Relaxed structures: SiC

Films of SiC with (11-20) faces were cut to different thicknesses. Hydrogen caps every broken bond. The in-plane lattice was held at the bulk's, and all atoms relaxed.

The (11-20) surface of SiC (P63mc), 6.2 Å film, hydrogen-capped, relaxed in PBEsol (VASP):
24
Lattice="5.0509 0 0 0 5.3304 0 0 0 20.0172" pbc="T T F"
H 2.979 1.59 6.468
H 0.454 3.74 6.468
H 0.276 1.397 6.828
H 2.802 3.934 6.828
C 0.644 0.872 7.731
Si 2.52 0.882 7.716
Si 5.045 4.448 7.716
C 3.169 4.459 7.731
Si 0.005 1.782 9.243
C 3.163 1.778 9.239
Si 2.53 3.548 9.243
C 0.637 3.553 9.239
C 0.637 0.888 10.779
Si 2.53 0.883 10.774
Si 0.005 4.448 10.774
C 3.163 4.443 10.779
C 3.169 1.793 12.286
Si 5.045 1.783 12.301
C 0.644 3.537 12.286
Si 2.52 3.548 12.301
H 2.802 1.268 13.19
H 0.276 4.062 13.19
H 0.454 1.075 13.549
H 2.979 4.255 13.549

The (11-20) surface of SiC (P63mc), 7.7 Å film, hydrogen-capped, relaxed in PBEsol (VASP):
28
Lattice="5.0509 0 0 0 5.3304 0 0 0 21.556" pbc="T T F"
H 2.979 1.592 6.471
H 0.453 3.738 6.471
H 0.276 1.396 6.825
H 2.801 3.935 6.825
C 0.642 0.872 7.729
Si 2.518 0.882 7.717
Si 5.043 4.448 7.717
C 3.168 4.458 7.729
Si 0.004 1.781 9.243
C 3.162 1.778 9.239
Si 2.53 3.549 9.243
C 0.637 3.552 9.239
C 0.635 0.889 10.778
Si 2.534 0.887 10.778
Si 0.008 4.443 10.778
C 3.16 4.441 10.778
Si 0.004 1.781 12.313
C 3.162 1.778 12.317
Si 2.53 3.549 12.313
C 0.637 3.552 12.317
C 0.642 0.872 13.827
Si 2.518 0.882 13.839
Si 5.043 4.448 13.839
C 3.168 4.458 13.827
H 0.276 1.396 14.731
H 2.801 3.935 14.731
H 2.979 1.592 15.085
H 0.453 3.738 15.085

The (11-20) surface of SiC (P63mc), 9.2 Å film, hydrogen-capped, relaxed in PBEsol (VASP):
32
Lattice="5.0509 0 0 0 5.3304 0 0 0 23.0948" pbc="T T F"
H 2.977 1.591 6.47
H 0.452 3.739 6.47
H 0.274 1.396 6.826
H 2.8 3.934 6.826
C 0.641 0.872 7.73
Si 2.517 0.882 7.717
Si 5.042 4.448 7.717
C 3.167 4.458 7.73
Si 0.003 1.782 9.243
C 3.161 1.778 9.238
Si 2.529 3.549 9.243
C 0.636 3.552 9.238
C 0.636 0.889 10.778
Si 2.534 0.888 10.778
Si 0.009 4.442 10.778
C 3.161 4.442 10.778
Si 0.009 1.777 12.317
C 3.161 1.776 12.316
C 0.636 3.554 12.316
Si 2.534 3.554 12.317
C 0.636 0.887 13.856
Si 2.529 0.883 13.851
Si 0.003 4.447 13.851
C 3.161 4.443 13.856
C 3.167 1.793 15.365
Si 5.042 1.783 15.378
C 0.641 3.537 15.365
Si 2.517 3.547 15.378
H 2.8 1.269 16.268
H 0.274 4.062 16.268
H 0.452 1.074 16.625
H 2.977 4.256 16.625

The (11-20) surface of SiC (P63mc), 10.8 Å film, hydrogen-capped, relaxed in PBEsol (VASP):
36
Lattice="5.0509 0 0 0 5.3304 0 0 0 24.6336" pbc="T T F"
H 2.977 1.591 6.47
H 0.451 3.739 6.47
H 0.274 1.396 6.825
H 2.799 3.934 6.825
C 0.64 0.872 7.729
Si 2.516 0.882 7.717
Si 5.042 4.448 7.717
C 3.166 4.458 7.729
Si 0.002 1.782 9.243
C 3.16 1.778 9.239
Si 2.528 3.549 9.243
C 0.635 3.552 9.239
C 0.635 0.889 10.777
Si 2.533 0.888 10.778
Si 0.008 4.442 10.778
C 3.16 4.442 10.777
Si 0.009 1.776 12.317
C 3.161 1.777 12.317
C 0.636 3.553 12.317
Si 2.534 3.555 12.317
C 0.635 0.889 13.856
Si 2.533 0.888 13.855
Si 0.008 4.442 13.855
C 3.16 4.442 13.856
Si 0.002 1.782 15.391
C 3.16 1.778 15.395
Si 2.528 3.549 15.391
C 0.635 3.552 15.395
C 0.64 0.872 16.904
Si 2.516 0.882 16.917
Si 5.042 4.448 16.917
C 3.166 4.458 16.904
H 0.274 1.396 17.808
H 2.799 3.934 17.808
H 2.977 1.591 18.163
H 0.451 3.739 18.163
